ScInAl2N4 (I4/mmm)

The starting structure is that of ScN (Fm-3m), with 1/2 of the Sc replaced by Al and 1/4 of the Sc replaced by In in one ordered arrangement.

Method
r2SCAN: meta-GGA DFT (VASP), gave the structure
PBEsol: plane-wave DFT (VASP), relaxed for itself
PET-OMAD-S: machine-learned potential, relaxed for itself
LAK: meta-GGA DFT (VASP), at the r2SCAN geometry

Computing times, on virtual CPUs of a shared server
Method | k-points | One run
r2SCAN (VASP) | 12×12×12 | not given
r2SCAN (GPAW) | 12×12×12 | 17 min on 8 CPUs
PBEsol (VASP) | 12×12×12 | not given
LAK (VASP) | 12×12×12 | not given
PET-OMAD-S | n/a | under 1 s on 1 CPU
One run is the wall time to compute the 8-atom cell from scratch, at fixed geometry with those k-points, plus any analysis of its bands, orbitals and charges, which differs between methods.

A machine-learned potential finds that this structure, once disturbed, distorts and gains at least 32 meV per atom.

Properties
Property | r2SCAN | PBEsol | PET-OMAD-S | LAK
Band gap (eV) | 2.24 | 1.58 | n/a | 2.40
Formation energy (eV/atom) | −1.017 | −0.939 | −0.944 | n/a
Volume per atom (Å³) | 10.42 | 10.36 | 10.33 | n/a
Bulk modulus (GPa) | n/a | n/a | 221 | n/a
Harmonic-mean electron mass (m_e) | n/a | 0.329 | n/a | 0.334

In r2SCAN the gap is indirect; the valence edge is mainly N p and In d; the conduction edge is mainly Al s.

Stability
At 0 K, PET-OMAD-S finds it unstable, with imaginary vibration in a supercell of 64 atoms (down to 86i cm⁻¹).

Structure
The crystal is tetragonal, I4/mmm (No. 139), with a = 4.382 Å, c = 8.681 Å. Its sites are N 4e (0, 0, 0.247), 4c (0, 1/2, 0); Al 4d (0, 1/2, 1/4); Sc 2a (0, 0, 0); In 2b (0, 0, 1/2). Sc has 6 N at 2.14 to 2.19 Å; Al has 6 N at 2.17 to 2.19 Å; In has 6 N at 2.19 to 2.20 Å.